Relaxed structures: In4AlP3Sb2

Films of In4AlP3Sb2 with (11-20) faces were cut to different thicknesses. Each has the bulk's composition, and bare surfaces. Indices refer to the conventional cell of the ordered crystal (R3m). The in-plane lattice was held at the bulk's, and all atoms relaxed.

The (11-20) surface of In4AlP3Sb2 (R3m), 4.3 Å film, relaxed in PBEsol:
20
Lattice="17.6836 0.0002 0 -1.0377 7.3465 0 0 0 15.142" pbc="T T F"
Sb 4.355 1.636 5.942
Sb 11.472 0.189 6.129
P 14.753 3.171 6.39
P 7.55 4.687 6.387
P 0.149 5.997 6.365
In 6.731 2.442 7.215
In 13.908 0.969 7.283
In 16.996 3.82 7.324
Al 9.603 5.294 7.296
In 2.392 6.693 7.281
In 17.515 0.146 7.818
Al 10.122 1.621 7.846
In 2.911 3.019 7.861
In 13.389 4.643 7.859
In 6.212 6.115 7.927
P 8.069 1.013 8.755
P 0.668 2.323 8.777
P 14.235 6.844 8.752
Sb 10.953 3.862 9.013
Sb 3.837 5.309 9.2

The (11-20) surface of In4AlP3Sb2 (R3m), 6.4 Å film, relaxed in PBEsol:
30
Lattice="17.6836 0.0002 0 -1.0377 7.3465 0 0 0 17.284" pbc="T T F"
Sb 4.153 1.945 6.011
Sb 11.288 0.403 6.192
P 14.633 3.29 6.368
P 7.425 4.806 6.368
P -0.13 6.213 6.359
In 2.295 6.736 6.764
In 13.952 0.92 6.941
In 6.785 2.409 6.898
Al 9.615 5.298 6.94
In 17.021 3.816 6.951
P 8.053 0.991 8.642
Al 10.441 1.194 8.642
P 0.637 2.375 8.642
In 3.216 2.61 8.642
Sb 11.013 3.827 8.642
In 13.821 4.255 8.642
Sb 3.832 5.351 8.642
In 6.636 5.765 8.642
P 14.203 6.829 8.642
In -0.919 7.166 8.642
In 13.952 0.92 10.343
In 17.021 3.816 10.333
Al 9.615 5.298 10.344
In 6.785 2.409 10.386
In 2.295 6.736 10.52
P 14.633 3.29 10.916
P 7.425 4.806 10.916
P -0.13 6.213 10.925
Sb 11.288 0.403 11.092
Sb 4.153 1.945 11.273

The (11-20) surface of In4AlP3Sb2 (R3m), 8.6 Å film, relaxed in PBEsol:
40
Lattice="17.6836 0.0002 0 -1.0377 7.3465 0 0 0 19.426" pbc="T T F"
Sb 4.184 1.899 5.833
Sb 11.341 0.376 6.115
P 14.588 3.303 6.421
P 7.407 4.815 6.408
P -0.107 6.195 6.375
In 2.292 6.8 6.869
In 6.693 2.451 7.019
Al 9.572 5.359 7.05
In 13.908 0.966 7.124
In 16.937 3.863 7.121
In 3.092 2.737 8.312
Al 10.372 1.297 8.433
In 13.706 4.348 8.576
In 6.556 5.845 8.581
In -0.938 7.235 8.554
P 8.019 1.047 8.677
P 0.58 2.424 8.712
Sb 3.773 5.406 8.75
P 14.203 6.881 8.733
Sb 10.92 3.894 8.76
Sb 11.439 0.221 10.666
Sb 4.292 1.733 10.676
P 14.722 3.208 10.693
P 7.5 4.72 10.749
P 0.061 6.097 10.714
In 7.075 2.172 10.845
In 14.225 0.675 10.85
In -0.419 3.562 10.872
Al 9.853 4.97 10.993
In 2.574 6.41 11.114
In 17.455 0.189 12.305
In 13.389 4.639 12.302
Al 10.091 1.686 12.376
In 6.174 6.124 12.407
In 2.811 3.126 12.557
P 7.926 1.142 13.018
P 14.069 6.976 13.005
P 0.412 2.522 13.051
Sb 10.822 4.049 13.311
Sb 3.666 5.572 13.593
